Sn5S3Se7 (Cm)

The starting structure is that of SnSe2 (P-3m1), with 3/10 of the Se replaced by S in one ordered arrangement.

Method
Structure relaxed by PBE+D3(BJ) in the program VASP. Also run on that structure: the hybrid B3LYP (VASP). Relaxed separately: the machine-learned potential PET-OMat-S+D3(BJ).

Computing times, on virtual CPUs of a shared server
Method | k-points | One run
PBE+D3(BJ) (VASP) | 7×7×2 | 3.5 min on 4 CPUs
r2SCAN+rVV10 (VASP) | 7×7×2 | 5.2 min on 6 CPUs
B3LYP (VASP) | 4×4×1 | 3.9 min on 8 CPUs
PET-OMat-S+D3(BJ) | n/a | under 1 s on 1 CPU
One run is the wall time to compute the 15-atom cell from scratch, at fixed geometry with those k-points, plus any analysis of its bands, orbitals and charges, which differs between methods.

The B3LYP k-mesh misses a band edge, which was reached by a step of 0.29 eV along the PBE+D3(BJ) bands. The formation energy's elemental references include the S8 molecule.

Structure
The crystal is monoclinic (Cm). Its primitive cell in POSCAR format:
Sn5S3Se7
1.0
0 0 -3.7902
0.4709 -6.7774 1.8951
-14.4505 0.0006 0
S Se Sn
3 7 5
Direct
0.4375 0.875 0.8821
0.0351 0.0701 0.6861
0.3617 0.7235 0.5153
0.8265 0.653 0.0768
0.1757 0.3514 0.9177
0.7764 0.5528 0.7187
0.6218 0.2437 0.4839
0.9713 0.9426 0.3217
0.2239 0.4477 0.2804
0.5734 0.1469 0.1189
0.0012 0.0024 0.9967
0.6 0.2 0.7981
0.1997 0.3994 0.6015
0.797 0.594 0.4026
0.3988 0.7976 0.1996

Properties
Method | Band gap (eV) | Formation energy (eV/atom) | Volume per atom (Å³) | Bulk modulus (GPa)
PBE+D3(BJ) | 0.51 | −0.410 | 24.75 | n/a
B3LYP | 1.55 | n/a | n/a | n/a
PET-OMat-S+D3(BJ) | n/a | −0.423 | 24.89 | 35

In PBE+D3(BJ) the gap is indirect; the valence edge is mainly Se p; the conduction edge is mainly Sn s and Se p.

Stability
At 0 K, PET-OMat-S+D3(BJ) finds no imaginary vibration in a supercell of 30 atoms.